Relaxed structures: CdMgS2

In CdMgS2, one Cd atom in 9 was replaced by Al, Ag or In. All runs used one cell of 36 atoms, in which the atoms and the lattice relaxed.

Al substituting for Cd in CdMgS2 (P3m1), 1 in 9, relaxed in PBEsol (VASP):
{"group": "R3m", "cell": {"a": 12.231, "c": 19.668}, "sites": [["Al", "3a", 0, 0, 0.2765], ["Cd", "3a", 0, 0, 0.6123], ["Cd", "3a", 0, 0, 0.9437], ["Cd", "18c", 0.0008, 0.3337, 0.6116], ["Mg", "9b", 0.1097, 0.2193, 0.1112], ["Mg", "9b", 0.1103, 0.5552, 0.1073], ["Mg", "9b", 0.1111, 0.2222, 0.7763], ["S", "3a", 0, 0, 0.0728], ["S", "3a", 0, 0, 0.3939], ["S", "3a", 0, 0, 0.7403], ["S", "9b", 0.1018, 0.2036, 0.2385], ["S", "9b", 0.1103, 0.2207, 0.5651], ["S", "9b", 0.1104, 0.5552, 0.5669], ["S", "18c", 0.0009, 0.3323, 0.0741]]}

Ag substituting for Cd in CdMgS2 (P3m1), 1 in 9, spin-polarized, relaxed in PBEsol (VASP):
{"group": "R3m", "cell": {"a": 12.167, "c": 19.813}, "sites": [["Ag", "3a", 0, 0, 0.9478], ["Cd", "3a", 0, 0, 0.278], ["Cd", "3a", 0, 0, 0.6116], ["Cd", "18c", 0.0005, 0.3309, 0.9453], ["Mg", "9b", 0.11, 0.22, 0.1098], ["Mg", "9b", 0.1109, 0.5555, 0.1091], ["Mg", "9b", 0.1109, 0.2219, 0.7763], ["S", "3a", 0, 0, 0.0736], ["S", "3a", 0, 0, 0.4056], ["S", "3a", 0, 0, 0.7385], ["S", "9b", 0.1084, 0.2167, 0.9], ["S", "9b", 0.1098, 0.5549, 0.9008], ["S", "9b", 0.1106, 0.5553, 0.2329], ["S", "18c", 0.0001, 0.3329, 0.0727]]}

In substituting for Cd in CdMgS2 (P3m1), 1 in 9, relaxed in PBEsol (VASP):
{"group": "R3m", "cell": {"a": 12.281, "c": 19.778}, "sites": [["Cd", "3a", 0, 0, 0.6119], ["Cd", "3a", 0, 0, 0.9452], ["Cd", "18c", 0.0026, 0.334, 0.6119], ["In", "3a", 0, 0, 0.2753], ["Mg", "9b", 0.1099, 0.5549, 0.7749], ["Mg", "9b", 0.1099, 0.555, 0.1101], ["Mg", "9b", 0.1109, 0.2218, 0.7764], ["S", "3a", 0, 0, 0.0739], ["S", "3a", 0, 0, 0.4066], ["S", "3a", 0, 0, 0.7401], ["S", "9b", 0.1065, 0.5532, 0.8997], ["S", "9b", 0.1107, 0.2214, 0.567], ["S", "9b", 0.111, 0.222, 0.9007], ["S", "18c", 0.0005, 0.3337, 0.4065]]}
